Relaxed structures: GeSiN2O

The outermost plane of N on both faces of a (100) film of GeSiN2O was replaced by P, As or Sb. The film has 20 atoms in its cell. They relaxed, at the in-plane lattice that an earlier step gave it.

A (100) film of GeSiN2O, about 10 Å thick (on the ordered crystal's own axes), relaxed in PBEsol (VASP):
20
Lattice="5.4056 0 0 0 5.0012 0 0 0 21.1483" pbc="T T F"
N 1.277 4.424 6.543
Si 1.594 0.944 7.001
O 3.047 1.633 7.052
N 0.398 1.884 7.72
Ge 0.617 3.673 8.01
Ge 4.247 1.144 8.309
N 4.396 4.36 8.603
O 1.754 3.917 9.385
Si 3.317 3.646 9.769
N 3.7 1.954 9.854
N 3.57 4.454 11.295
Si 3.953 1.146 11.38
O 0.111 1.416 11.764
N 2.874 1.859 12.545
Ge 3.024 3.645 12.839
Ge 1.248 1.172 13.138
N 1.467 4.385 13.428
Si 0.27 3.445 14.147
O 4.223 4.134 14.096
N 0.587 1.924 14.605

A (100) film of GeSiN2O, about 10 Å thick (on the ordered crystal's own axes), with P for the outermost N, relaxed in PBEsol (VASP):
20
Lattice="5.4056 0 0 0 5.0012 0 0 0 21.1218" pbc="T T F"
P 1.167 4.275 5.787
Si 1.667 1.029 6.831
O 3.148 1.63 7.065
N 0.515 1.84 7.789
Ge 0.668 3.677 7.92
Ge 4.324 1.141 8.33
N 4.495 4.361 8.618
O 1.859 4.008 9.222
Si 3.373 3.656 9.731
N 3.728 1.962 9.853
N 3.542 4.462 11.269
Si 3.897 1.156 11.39
O 0.005 1.507 11.899
N 2.775 1.86 12.504
Ge 2.946 3.642 12.792
Ge 1.196 1.177 13.202
N 1.35 4.34 13.333
O 4.122 4.13 14.057
Si 0.198 3.53 14.29
P 0.697 1.775 15.335

A (100) film of GeSiN2O, about 10 Å thick (on the ordered crystal's own axes), with As for the outermost N, relaxed in PBEsol (VASP):
20
Lattice="5.4056 0 0 0 5.0012 0 0 0 21.1218" pbc="T T F"
As 1.082 4.245 5.635
Si 1.67 1.089 6.753
O 3.169 1.613 7.053
N 0.523 1.836 7.777
Ge 0.669 3.681 7.917
Ge 4.333 1.139 8.33
N 4.504 4.361 8.628
O 1.867 4.001 9.209
Si 3.377 3.654 9.732
N 3.738 1.961 9.852
N 3.532 4.461 11.27
Si 3.894 1.153 11.39
O 5.403 1.5 11.913
N 2.767 1.861 12.494
Ge 2.938 3.64 12.792
Ge 1.196 1.18 13.205
N 1.342 4.337 13.345
O 4.102 4.114 14.068
Si 0.195 3.59 14.369
As 0.783 1.744 15.487

A (100) film of GeSiN2O, about 10 Å thick (on the ordered crystal's own axes), with Sb for the outermost N, relaxed in PBEsol (VASP):
20
Lattice="5.4056 0 0 0 5.0012 0 0 0 21.1218" pbc="T T F"
Sb 1.383 4.503 5.413
O 3.8 1.465 7.309
Si 2.332 0.745 7.389
Ge 0.931 3.517 7.697
N 1.181 1.792 8.285
O 2.522 4.345 8.564
Ge 4.945 1.118 8.655
N 5.148 4.334 8.977
Si 3.716 3.731 9.675
N 3.949 2.029 9.957
N 3.322 4.529 11.164
Si 3.554 1.23 11.447
N 2.122 1.834 12.145
Ge 2.325 3.618 12.467
O 4.749 1.845 12.558
N 0.683 4.293 12.837
Ge 0.934 1.016 13.425
Si 4.939 3.246 13.733
O 3.47 3.965 13.813
Sb 0.482 2.003 15.708
